Relaxed structures: ScInAl2N4

Biaxial strain was applied to ScInAl2N4 in the (100) plane. Positive strain is tensile. Indices refer to the conventional cell of the ordered crystal (Pm). The atoms and the rest of the lattice relaxed, so that the only stress is the imposed one.

ScInAl2N4 (Pm), +0.5% biaxial strain in the (100) plane, relaxed in PBEsol (VASP):
{"group": "Pm", "cell": {"a": 5.107, "b": 3.308, "c": 5.904, "beta": 90.21}, "sites": [["Al", "1a", 0.4941, 0, 0.9212], ["Al", "1b", 0.9981, 0.5, 0.078], ["In", "1a", 0.9889, 0, 0.5967], ["N", "1a", 0.4159, 0, 0.6072], ["N", "1a", 0.8696, 0, 0.9467], ["N", "1b", 0.3706, 0.5, 0.0581], ["N", "1b", 0.8957, 0.5, 0.3846], ["Sc", "1b", 0.4872, 0.5, 0.4074]]}

ScInAl2N4 (Pm), +1% biaxial strain in the (100) plane, relaxed in PBEsol (VASP):
{"group": "Pm", "cell": {"a": 5.076, "b": 3.324, "c": 5.933, "beta": 90.21}, "sites": [["Al", "1a", 0.4935, 0, 0.9212], ["Al", "1b", 0.9976, 0.5, 0.0779], ["In", "1a", 0.9864, 0, 0.5965], ["N", "1a", 0.4172, 0, 0.6075], ["N", "1a", 0.8711, 0, 0.9466], ["N", "1b", 0.3722, 0.5, 0.0582], ["N", "1b", 0.8971, 0.5, 0.3843], ["Sc", "1b", 0.485, 0.5, 0.4078]]}

ScInAl2N4 (Pm), +1.5% biaxial strain in the (100) plane, relaxed in PBEsol (VASP):
{"group": "Pm", "cell": {"a": 5.043, "b": 3.341, "c": 5.963, "beta": 90.22}, "sites": [["Al", "1a", 0.4929, 0, 0.9213], ["Al", "1b", 0.997, 0.5, 0.0777], ["In", "1a", 0.9836, 0, 0.5963], ["N", "1a", 0.4187, 0, 0.6077], ["N", "1a", 0.8727, 0, 0.9466], ["N", "1b", 0.374, 0.5, 0.0582], ["N", "1b", 0.8987, 0.5, 0.3841], ["Sc", "1b", 0.4826, 0.5, 0.4081]]}

ScInAl2N4 (Pm), +1.5% biaxial strain in the (100) plane, other dimensions held, relaxed in PBEsol (VASP):
{"group": "Pm", "cell": {"a": 5.136, "b": 3.341, "c": 5.963, "beta": 90.2}, "sites": [["Al", "1a", 0.494, 0, 0.9209], ["Al", "1b", 0.9981, 0.5, 0.0782], ["In", "1a", 0.9885, 0, 0.596], ["N", "1a", 0.4158, 0, 0.6072], ["N", "1a", 0.8699, 0, 0.9461], ["N", "1b", 0.3709, 0.5, 0.0588], ["N", "1b", 0.8954, 0.5, 0.3846], ["Sc", "1b", 0.4872, 0.5, 0.4083]]}
